Crystal record: Pb2MnSb6O18 (R3m)

The starting structure is that of PbNb2O6 (R3m), with the Pb on one of its sites replaced by Mn, and Nb replaced by Sb.

VASP relaxed the atoms and the lattice in PBE+U, with PBE PAW potentials (O, Mn_pv, Sb, Pb_d), a 520 eV cutoff, Gaussian smearing of 0.05 eV, U = 3.9 eV on Mn d and 3×3×3 k-points along the computed cell's own vectors. r2SCAN was run once at that geometry, with no U, from the same starting spins. The spins are collinear and spin–orbit coupling is left out, so no moment has an orbital part. An atom's moment is the part within a sphere round it, so the atoms' moments needn't add up to the cell's. In a test, such moments on V to Ni lay typically 0.2 to 0.4 μB from measured ordered moments.

Computing times, on virtual CPUs of a shared Intel Xeon server
Method | k-points | Work | Runs | Total CPU time
PBE+U (VASP) | 3×3×3 | 1 cell of 27 atoms, relaxed | 2 | 22 min
r2SCAN (VASP) | 3×3×3 | 1 cell of 27 atoms, fixed geometry | 1 | 27 min
A total includes any relaxation, mostly from another method's geometry, and further runs for band edges, spin states, other properties or references, whose cells and meshes can differ.

A machine-learned potential finds that the relaxed structure, once disturbed, distorts and gains about 9 meV per atom or more. The PBE+U formation energy is against the pure elements, each relaxed by the same method but with no U on Mn. It includes the fitted corrections of Wang et al. (2021) that the Materials Project uses: −0.687 eV for each O and −1.668 eV for each Mn. In a test on known compounds, such values lay typically 0.05 eV per atom from measured enthalpies, and over 0.18 in one case of ten. It doesn't show whether the crystal is stable against other compounds.

The crystal is trigonal, R3m (No. 160, hexagonal axes), with a = 10.510 Å, c = 11.210 Å. These and the sites are of the conventional cell, and the computed one has 27 atoms.

Element | Site | Position | Spin moment in PBE+U (μB) | Spin moment in r2SCAN (μB)
O | 9b | 0.2841, 0.1420, 0.2159 | 0.00 | 0.00
O | 18c | 0.4020, 0.0657, 0.0090 | 0.00 | 0.01
O | 9b | 0.0912, 0.1825, 0.4862 | 0.01 | 0.02
O | 9b | 0.5703, 0.1406, 0.2036 | 0.00 | 0.00
O | 9b | 0.1421, 0.2843, 0.1349 | 0.00 | 0.00
Mn | 3a | 0, 0, 0.6324 | 4.69 | 4.64
Sb | 18c | 0.3502, 0, 0.1757 | 0.00 | 0.00
Pb | 3a | 0, 0, 0.0132 | 0.00 | 0.00
Pb | 3a | 0, 0, 0.3232 | 0.00 | 0.00

Net spin moment of the 27-atom cell: PBE+U gives 5.00 μB, r2SCAN gives 5.00 μB
Formation energy: PBE+U gives −1.805 eV/atom
Volume: PBE+U gives 13.24 Å³ per atom

In PBE+U the state given has parallel spins, and a gap at the computed k-points. Its spins started with sizes of 5 μB on Mn. The crystal was relaxed from a start with parallel spins. No other order was tried, so the true one is left open. The relaxation kept the symmetry of the atoms and their starting spins. Any distortions of under 0.02 Å were then averaged out.